Relaxed structures: VOBr2

Sheets with different numbers of (001) layers were taken from layered VOBr2, stacked as in the bulk. Each sheet stands free in vacuum, and its atoms and in-plane lattice relaxed.

VOBr2 (Immm), spin-polarized, relaxed in r2SCAN+D3(BJ) (our DFT code):
{"group": "Immm", "cell": {"a": 3.585, "b": 3.644, "c": 12.78}, "sites": [["Br", "4j", 0, 0.5, 0.1387], ["O", "2b", 0, 0.5, 0.5], ["V", "2a", 0, 0, 0]]}

VOBr2 (Immm), spin-polarized, relaxed in rVV10 (our DFT code):
{"group": "Immm", "cell": {"a": 3.621, "b": 3.701, "c": 12.655}, "sites": [["Br", "4j", 0, 0.5, 0.1419], ["O", "2b", 0, 0.5, 0.5], ["V", "2a", 0, 0, 0]]}

VOBr2 (Immm), spin-polarized, relaxed in r2SCAN+rVV10 (our DFT code):
{"group": "Immm", "cell": {"a": 3.584, "b": 3.642, "c": 12.725}, "sites": [["Br", "4j", 0, 0.5, 0.1393], ["O", "2b", 0, 0.5, 0.5], ["V", "2a", 0, 0, 0]]}

VOBr2 (Immm), spin-polarized, relaxed in LDA (CP2K):
{"group": "Immm", "cell": {"a": 3.556, "b": 3.558, "c": 12.36}, "sites": [["Br", "4j", 0, 0.5, 0.1422], ["O", "2b", 0, 0.5, 0.5], ["V", "2a", 0, 0, 0]]}

A sheet of VOBr2 (Immm), 1 layer, spin-polarized, relaxed in r2SCAN+D3(BJ) (our DFT code):
4
Lattice="3.5854 0 0 0 3.6372 0 0 0 16.5915" pbc="T T F"
Br 0 1.819 6.516
V 0 0 8.296
O 1.793 0 8.296
Br 0 1.819 10.075

A sheet of VOBr2 (Immm), 1 layer, spin-polarized, relaxed in rVV10 (our DFT code):
4
Lattice="3.6196 0 0 0 3.6819 0 0 0 16.5915" pbc="T T F"
Br 0 1.841 6.49
V 0 0 8.296
O 1.81 0 8.296
Br 0 1.841 10.101

A sheet of VOBr2 (Immm), 1 layer, spin-polarized, relaxed in r2SCAN+rVV10 (our DFT code):
4
Lattice="3.5839 0 0 0 3.6312 0 0 0 16.5915" pbc="T T F"
Br 0 1.816 6.517
V 0 0 8.296
O 1.792 0 8.296
Br 0 1.816 10.075

A sheet of VOBr2 (Immm), 1 layer, spin-polarized, relaxed in LDA (CP2K):
4
Lattice="3.5524 0 0 0 3.5434 0 0 0 16.5915" pbc="T T F"
Br 0 1.772 6.533
V 0 0 8.296
O 1.776 0 8.296
Br 0 1.772 10.058

A sheet of VOBr2 (Immm), 2 layers, spin-polarized, relaxed in r2SCAN+D3(BJ) (our DFT code):
8
Lattice="3.5851 0 0 0 3.6401 0 0 0 22.919" pbc="T T F"
Br 0 1.82 6.476
V 0 0 8.254
O 1.793 0 8.257
Br 0 1.82 10.028
Br 1.793 0 12.891
O 0 1.82 14.662
V 1.793 1.82 14.665
Br 1.793 0 16.443

A sheet of VOBr2 (Immm), 2 layers, spin-polarized, relaxed in rVV10 (our DFT code):
8
Lattice="3.6203 0 0 0 3.6904 0 0 0 22.919" pbc="T T F"
Br 0 1.845 6.477
V 0 0 8.28
O 1.81 0 8.285
Br 0 1.845 10.08
Br 1.81 0 12.839
O 0 1.845 14.634
V 1.81 1.845 14.639
Br 1.81 0 16.442

A sheet of VOBr2 (Immm), 2 layers, spin-polarized, relaxed in r2SCAN+rVV10 (our DFT code):
8
Lattice="3.584 0 0 0 3.6357 0 0 0 22.919" pbc="T T F"
Br 0 1.818 6.488
V 0 0 8.265
O 1.792 0 8.269
Br 0 1.818 10.041
Br 1.792 0 12.878
O 0 1.818 14.65
V 1.792 1.818 14.654
Br 1.792 0 16.431

A sheet of VOBr2 (Immm), 2 layers, spin-polarized, relaxed in LDA (CP2K):
8
Lattice="3.554 0 0 0 3.5504 0 0 0 22.919" pbc="T T F"
Br 0 1.775 6.61
V 0 0 8.37
O 1.777 0 8.375
Br 0 1.775 10.13
Br 1.777 0 12.789
O 0 1.775 14.544
V 1.777 1.775 14.549
Br 1.777 0 16.309

A sheet of VOBr2 (Immm), 3 layers, spin-polarized, relaxed in r2SCAN+D3(BJ) (our DFT code):
12
Lattice="3.5851 0 0 0 3.6431 0 0 0 29.2464" pbc="T T F"
Br 0 1.822 6.45
V 0 0 8.228
O 1.793 0 8.231
Br 0 1.822 10
Br 1.793 0 12.851
O 0 1.822 14.623
V 1.793 1.822 14.623
Br 1.793 0 16.396
Br 0 1.822 19.246
V 0 0 21.019
O 1.793 0 21.015
Br 0 1.822 22.796

A sheet of VOBr2 (Immm), 3 layers, spin-polarized, relaxed in rVV10 (our DFT code):
12
Lattice="3.6206 0 0 0 3.6939 0 0 0 29.2464" pbc="T T F"
Br 0 1.847 6.475
V 0 0 8.276
O 1.81 0 8.282
Br 0 1.847 10.075
Br 1.81 0 12.825
O 0 1.847 14.623
V 1.81 1.847 14.623
Br 1.81 0 16.421
Br 0 1.847 19.171
V 0 0 20.97
O 1.81 0 20.965
Br 0 1.847 22.772

A sheet of VOBr2 (Immm), 3 layers, spin-polarized, relaxed in r2SCAN+rVV10 (our DFT code):
12
Lattice="3.5841 0 0 0 3.6371 0 0 0 29.2464" pbc="T T F"
Br 0 1.819 6.463
V 0 0 8.24
O 1.792 0 8.244
Br 0 1.819 10.016
Br 1.792 0 12.848
O 0 1.819 14.623
V 1.792 1.819 14.623
Br 1.792 0 16.398
Br 0 1.819 19.231
V 0 0 21.006
O 1.792 0 21.002
Br 0 1.819 22.783
